Relaxed structures: GeSi3O8

Biaxial strain was applied to GeSi3O8 in the (100) plane. Positive strain is tensile. Indices refer to the conventional cell of the ordered crystal (C2). On the tetragonal axes of the simpler crystal in which Si and Ge aren't told apart, (100) is of the type {110}. The atoms and the rest of the lattice relaxed, so that the only stress is the imposed one.

GeSi3O8 (C2), -2% biaxial strain in the (100) plane, relaxed in LDA (Quantum ESPRESSO):
{"group": "C2", "cell": {"a": 6.966, "b": 6.799, "c": 6.686, "beta": 90.17}, "sites": [["Ge", "2b", 0, 0.1793, 0.5], ["O", "4c", 0.0395, 0.3159, 0.2853], ["O", "4c", 0.0532, 0.6904, 0.1925], ["O", "4c", 0.1798, 0.9591, 0.9408], ["O", "4c", 0.1988, 0.0331, 0.548], ["Si", "2a", 0, 0.8226, 0], ["Si", "4c", 0.1812, 0.5005, 0.2468]]}

GeSi3O8 (C2), -1% biaxial strain in the (100) plane, relaxed in LDA (Quantum ESPRESSO):
{"group": "C2", "cell": {"a": 6.955, "b": 6.869, "c": 6.754, "beta": 90.2}, "sites": [["Ge", "2b", 0, 0.1829, 0.5], ["O", "4c", 0.041, 0.3184, 0.288], ["O", "4c", 0.0558, 0.6882, 0.1896], ["O", "4c", 0.1784, 0.9551, 0.9381], ["O", "4c", 0.1975, 0.0368, 0.5501], ["Si", "2a", 0, 0.8192, 0], ["Si", "4c", 0.1831, 0.5005, 0.2469]]}

GeSi3O8 (C2), +1% biaxial strain in the (100) plane, relaxed in LDA (Quantum ESPRESSO):
{"group": "C2", "cell": {"a": 6.944, "b": 7.007, "c": 6.891, "beta": 90.24}, "sites": [["Ge", "2b", 0, 0.19, 0.5], ["O", "4c", 0.0446, 0.3238, 0.2937], ["O", "4c", 0.0621, 0.6833, 0.1834], ["O", "4c", 0.1749, 0.9469, 0.9322], ["O", "4c", 0.1946, 0.0444, 0.5545], ["Si", "2a", 0, 0.8123, 0], ["Si", "4c", 0.1874, 0.5004, 0.2472]]}

GeSi3O8 (C2), +2% biaxial strain in the (100) plane, relaxed in LDA (Quantum ESPRESSO):
{"group": "C2", "cell": {"a": 6.947, "b": 7.077, "c": 6.959, "beta": 90.26}, "sites": [["Ge", "2b", 0, 0.1937, 0.5], ["O", "4c", 0.0469, 0.3267, 0.2967], ["O", "4c", 0.0659, 0.6808, 0.18], ["O", "4c", 0.1726, 0.9425, 0.9287], ["O", "4c", 0.193, 0.0485, 0.5568], ["Si", "2a", 0, 0.8086, 0], ["Si", "4c", 0.1901, 0.5004, 0.2475]]}

GeSi3O8 (C2), +2% biaxial strain in the (100) plane, other dimensions held, relaxed in LDA (Quantum ESPRESSO):
{"group": "C2", "cell": {"a": 6.949, "b": 7.077, "c": 6.959, "beta": 90.22}, "sites": [["Ge", "2b", 0, 0.1936, 0.5], ["O", "4c", 0.047, 0.3267, 0.2967], ["O", "4c", 0.0658, 0.6807, 0.18], ["O", "4c", 0.1727, 0.9425, 0.9288], ["O", "4c", 0.1929, 0.0485, 0.5569], ["Si", "2a", 0, 0.8086, 0], ["Si", "4c", 0.1901, 0.5005, 0.2474]]}
